Relaxed structures: NbMo3S7Se

In NbMo3S7Se, one S atom in 21 (site 6 of 7) was replaced by P or Sb. All runs used one cell of 36 atoms, in which the atoms and the lattice relaxed.

P substituting for S (site 6 of 7) in NbMo3S7Se (P3m1), 1 in 21, relaxed in PBE+D3(BJ) (GPAW):
{"group": "P31m", "cell": {"a": 5.544, "c": 24.121}, "sites": [["Mo", "1a", 0, 0, 0.1198], ["Mo", "1a", 0, 0, 0.6261], ["Mo", "2b", "1/3", "2/3", 0.1195], ["Mo", "2b", "1/3", "2/3", 0.6261], ["Mo", "3c", 0, 0.6667, 0.3776], ["Nb", "3c", 0, 0.6646, 0.8744], ["P", "1a", 0, 0, 0.9411], ["S", "1a", 0, 0, 0.3134], ["S", "1a", 0, 0, 0.4418], ["S", "1a", 0, 0, 0.8081], ["S", "2b", "1/3", "2/3", 0.3134], ["S", "2b", "1/3", "2/3", 0.4418], ["S", "2b", "1/3", "2/3", 0.8069], ["S", "2b", "1/3", "2/3", 0.9408], ["S", "3c", 0, 0.6666, 0.5619], ["S", "3c", 0, 0.6669, 0.6902], ["S", "3c", 0, 0.6681, 0.0561], ["Se", "3c", 0, 0.6662, 0.1907]]}

Sb substituting for S (site 6 of 7) in NbMo3S7Se (P3m1), 1 in 21, relaxed in PBE+D3(BJ) (GPAW):
{"group": "P31m", "cell": {"a": 5.51, "c": 24.717}, "sites": [["Mo", "1a", 0, 0, 0.1271], ["Mo", "1a", 0, 0, 0.6226], ["Mo", "2b", "1/3", "2/3", 0.1274], ["Mo", "2b", "1/3", "2/3", 0.6226], ["Mo", "3c", 0, 0.6667, 0.3795], ["Nb", "3c", 0, 0.6652, 0.8643], ["S", "1a", 0, 0, 0.3167], ["S", "1a", 0, 0, 0.4425], ["S", "1a", 0, 0, 0.801], ["S", "2b", "1/3", "2/3", 0.3166], ["S", "2b", "1/3", "2/3", 0.4425], ["S", "2b", "1/3", "2/3", 0.7993], ["S", "2b", "1/3", "2/3", 0.9319], ["S", "3c", 0, 0.6659, 0.0648], ["S", "3c", 0, 0.6666, 0.5597], ["S", "3c", 0, 0.6669, 0.6855], ["Sb", "1a", 0, 0, 0.9569], ["Se", "3c", 0, 0.667, 0.197]]}
